Relaxed structures: Sc5ZrAu4

In Sc5ZrAu4, one Au atom in 16 (site 2 of 2) was replaced by Zn or Ag. All runs used one cell of 40 atoms, in which the atoms and the lattice relaxed.

Zn substituting for Au (site 2 of 2) in Sc5ZrAu4 (P4/mmm), 1 in 16, relaxed in r2SCAN:
{"group": "I4mm", "cell": {"a": 6.669, "c": 36.393}, "sites": [["Au", "2a", 0, 0, 0.1103], ["Au", "2a", 0, 0, 0.1989], ["Au", "2a", 0, 0, 0.3051], ["Au", "2a", 0, 0, 0.6041], ["Au", "2a", 0, 0, 0.7062], ["Au", "2a", 0, 0, 0.7939], ["Au", "2a", 0, 0, 0.8964], ["Au", "4b", 0, 0.5, 0.1066], ["Au", "4b", 0, 0.5, 0.2026], ["Au", "4b", 0, 0.5, 0.2962], ["Au", "4b", 0, 0.5, 0.3924], ["Sc", "8c", 0.2451, 0.2451, 0.2502], ["Sc", "8c", 0.2451, 0.2451, 0.8451], ["Sc", "8c", 0.2457, 0.2457, 0.6548], ["Sc", "8c", 0.2469, 0.2469, 0.4395], ["Sc", "8c", 0.2474, 0.2474, 0.06], ["Zn", "2a", 0, 0, 0.391], ["Zr", "2a", 0, 0, 0.5005], ["Zr", "2a", 0, 0, 0.9986], ["Zr", "4b", 0, 0.5, 0.0004]]}

Zn substituting for Au (site 2 of 2) in Sc5ZrAu4 (P4/mmm), 1 in 16, relaxed in PBEsol:
{"group": "I4mm", "cell": {"a": 6.608, "c": 35.887}, "sites": [["Au", "2a", 0, 0, 0.1093], ["Au", "2a", 0, 0, 0.1982], ["Au", "2a", 0, 0, 0.3051], ["Au", "2a", 0, 0, 0.6027], ["Au", "2a", 0, 0, 0.706], ["Au", "2a", 0, 0, 0.794], ["Au", "2a", 0, 0, 0.8973], ["Au", "4b", 0, 0.5, 0.1058], ["Au", "4b", 0, 0.5, 0.2023], ["Au", "4b", 0, 0.5, 0.297], ["Au", "4b", 0, 0.5, 0.3936], ["Sc", "8c", 0.2444, 0.2444, 0.2502], ["Sc", "8c", 0.2448, 0.2448, 0.8458], ["Sc", "8c", 0.245, 0.245, 0.6542], ["Sc", "8c", 0.2463, 0.2463, 0.4407], ["Sc", "8c", 0.2471, 0.2471, 0.0588], ["Zn", "2a", 0, 0, 0.3917], ["Zr", "2a", 0, 0, 0.5009], ["Zr", "2a", 0, 0, 0.9985], ["Zr", "4b", 0, 0.5, 0.0002]]}

Zn substituting for Au (site 2 of 2) in Sc5ZrAu4 (P4/mmm), 1 in 16, relaxed in r2SCAN+D3(BJ):
{"group": "I4mm", "cell": {"a": 6.624, "c": 36.147}, "sites": [["Au", "2a", 0, 0, 0.1101], ["Au", "2a", 0, 0, 0.1986], ["Au", "2a", 0, 0, 0.3051], ["Au", "2a", 0, 0, 0.6036], ["Au", "2a", 0, 0, 0.7062], ["Au", "2a", 0, 0, 0.7938], ["Au", "2a", 0, 0, 0.8968], ["Au", "4b", 0, 0.5, 0.1064], ["Au", "4b", 0, 0.5, 0.2026], ["Au", "4b", 0, 0.5, 0.2964], ["Au", "4b", 0, 0.5, 0.3927], ["Sc", "8c", 0.2445, 0.2445, 0.2502], ["Sc", "8c", 0.2448, 0.2448, 0.8454], ["Sc", "8c", 0.245, 0.245, 0.6546], ["Sc", "8c", 0.2463, 0.2463, 0.4399], ["Sc", "8c", 0.247, 0.247, 0.0596], ["Zn", "2a", 0, 0, 0.3911], ["Zr", "2a", 0, 0, 0.5006], ["Zr", "2a", 0, 0, 0.9985], ["Zr", "4b", 0, 0.5, 0.0004]]}

Ag substituting for Au (site 2 of 2) in Sc5ZrAu4 (P4/mmm), 1 in 16, relaxed in r2SCAN:
{"group": "I4mm", "cell": {"a": 6.673, "c": 36.431}, "sites": [["Ag", "2a", 0, 0, 0.3907], ["Au", "2a", 0, 0, 0.1101], ["Au", "2a", 0, 0, 0.1984], ["Au", "2a", 0, 0, 0.304], ["Au", "2a", 0, 0, 0.6041], ["Au", "2a", 0, 0, 0.7064], ["Au", "2a", 0, 0, 0.7933], ["Au", "2a", 0, 0, 0.8963], ["Au", "4b", 0, 0.5, 0.1068], ["Au", "4b", 0, 0.5, 0.2025], ["Au", "4b", 0, 0.5, 0.2963], ["Au", "4b", 0, 0.5, 0.3926], ["Sc", "8c", 0.244, 0.244, 0.8448], ["Sc", "8c", 0.2447, 0.2447, 0.2499], ["Sc", "8c", 0.2455, 0.2455, 0.6548], ["Sc", "8c", 0.2476, 0.2476, 0.0602], ["Sc", "8c", 0.2492, 0.2492, 0.4402], ["Zr", "2a", 0, 0, 0.5007], ["Zr", "2a", 0, 0, 0.9992], ["Zr", "4b", 0, 0.5, 0.0004]]}

Ag substituting for Au (site 2 of 2) in Sc5ZrAu4 (P4/mmm), 1 in 16, relaxed in PBEsol:
{"group": "I4mm", "cell": {"a": 6.611, "c": 35.941}, "sites": [["Ag", "2a", 0, 0, 0.3913], ["Au", "2a", 0, 0, 0.1092], ["Au", "2a", 0, 0, 0.1978], ["Au", "2a", 0, 0, 0.304], ["Au", "2a", 0, 0, 0.603], ["Au", "2a", 0, 0, 0.7061], ["Au", "2a", 0, 0, 0.7933], ["Au", "2a", 0, 0, 0.8972], ["Au", "4b", 0, 0.5, 0.1059], ["Au", "4b", 0, 0.5, 0.2022], ["Au", "4b", 0, 0.5, 0.2971], ["Au", "4b", 0, 0.5, 0.3938], ["Sc", "8c", 0.2437, 0.2437, 0.8455], ["Sc", "8c", 0.2442, 0.2442, 0.2499], ["Sc", "8c", 0.245, 0.245, 0.6542], ["Sc", "8c", 0.2473, 0.2473, 0.0589], ["Sc", "8c", 0.2487, 0.2487, 0.4414], ["Zr", "2a", 0, 0, 0.5009], ["Zr", "2a", 0, 0, 0.9991], ["Zr", "4b", 0, 0.5, 0.0003]]}

Ag substituting for Au (site 2 of 2) in Sc5ZrAu4 (P4/mmm), 1 in 16, relaxed in r2SCAN+D3(BJ):
{"group": "I4mm", "cell": {"a": 6.63, "c": 36.175}, "sites": [["Ag", "2a", 0, 0, 0.3908], ["Au", "2a", 0, 0, 0.1098], ["Au", "2a", 0, 0, 0.1982], ["Au", "2a", 0, 0, 0.3039], ["Au", "2a", 0, 0, 0.6037], ["Au", "2a", 0, 0, 0.7063], ["Au", "2a", 0, 0, 0.7932], ["Au", "2a", 0, 0, 0.8966], ["Au", "4b", 0, 0.5, 0.1066], ["Au", "4b", 0, 0.5, 0.2025], ["Au", "4b", 0, 0.5, 0.2966], ["Au", "4b", 0, 0.5, 0.3929], ["Sc", "8c", 0.2437, 0.2437, 0.845], ["Sc", "8c", 0.2443, 0.2443, 0.2499], ["Sc", "8c", 0.2451, 0.2451, 0.6546], ["Sc", "8c", 0.2474, 0.2474, 0.0598], ["Sc", "8c", 0.2489, 0.2489, 0.4406], ["Zr", "2a", 0, 0, 0.5008], ["Zr", "2a", 0, 0, 0.9991], ["Zr", "4b", 0, 0.5, 0.0004]]}
